Relaxed structures: Pb5S3Se2

In Pb5S3Se2, every Pb atom was replaced by Mg, Ge or Sn. Each began in the structure of Pb5S3Se2, and the atoms and the lattice relaxed within its symmetry.

Sn5S3Se2 (Immm), held on the lattice of Pb5S3Se2, relaxed in PBEsol:
{"group": "Immm", "cell": {"a": 4.227, "b": 5.991, "c": 21.154}, "sites": [["S", "2b", 0, 0.5, 0.5], ["S", "4j", 0, 0.5, 0.0978], ["Se", "4j", 0, 0.5, 0.3003], ["Sn", "2c", 0, 0, 0.5], ["Sn", "4i", 0, 0, 0.0967], ["Sn", "4i", 0, 0, 0.3045]]}
